Relaxed structures: MgSiO3

Hydrostatic pressure was applied to MgSiO3. The atoms and the lattice relaxed at each pressure.

MgSiO3 (R-3), at 3 GPa, relaxed in PBEsol (VASP):
{"group": "R-3", "cell": {"a": 4.729, "c": 13.491}, "sites": [["Mg", "6c", 0, 0, 0.3597], ["O", "18f", 0.0119, 0.3809, 0.4258], ["Si", "6c", 0, 0, 0.1576]]}

MgSiO3 (R-3), at 3 GPa, relaxed in PBE (Quantum ESPRESSO):
{"group": "R-3", "cell": {"a": 4.762, "c": 13.634}, "sites": [["Mg", "6c", 0, 0, 0.3603], ["O", "18f", 0.0113, 0.3809, 0.4262], ["Si", "6c", 0, 0, 0.1578]]}

MgSiO3 (R-3), at 6 GPa, relaxed in PBEsol (VASP):
{"group": "R-3", "cell": {"a": 4.71, "c": 13.411}, "sites": [["Mg", "6c", 0, 0, 0.3594], ["O", "18f", 0.0119, 0.6313, 0.4255], ["Si", "6c", 0, 0, 0.1575]]}

MgSiO3 (R-3), at 6 GPa, relaxed in PBE (Quantum ESPRESSO):
{"group": "R-3", "cell": {"a": 4.743, "c": 13.547}, "sites": [["Mg", "6c", 0, 0, 0.3599], ["O", "18f", 0.0113, 0.3806, 0.4259], ["Si", "6c", 0, 0, 0.1576]]}

MgSiO3 (R-3), at 9 GPa, relaxed in PBEsol (VASP):
{"group": "R-3", "cell": {"a": 4.693, "c": 13.337}, "sites": [["Mg", "6c", 0, 0, 0.3592], ["O", "18f", 0.0119, 0.3802, 0.4253], ["Si", "6c", 0, 0, 0.1573]]}

MgSiO3 (R-3), at 9 GPa, relaxed in PBE (Quantum ESPRESSO):
{"group": "R-3", "cell": {"a": 4.724, "c": 13.468}, "sites": [["Mg", "6c", 0, 0, 0.3597], ["O", "18f", 0.0113, 0.3802, 0.4256], ["Si", "6c", 0, 0, 0.1575]]}

MgSiO3 (R-3), at 12 GPa, relaxed in PBEsol (VASP):
{"group": "R-3", "cell": {"a": 4.677, "c": 13.267}, "sites": [["Mg", "6c", 0, 0, 0.359], ["O", "18f", 0.0119, 0.3799, 0.4251], ["Si", "6c", 0, 0, 0.1572]]}

MgSiO3 (R-3), at 12 GPa, relaxed in PBE (Quantum ESPRESSO):
{"group": "R-3", "cell": {"a": 4.707, "c": 13.394}, "sites": [["Mg", "6c", 0, 0, 0.3594], ["O", "18f", 0.0113, 0.6315, 0.4254], ["Si", "6c", 0, 0, 0.1574]]}
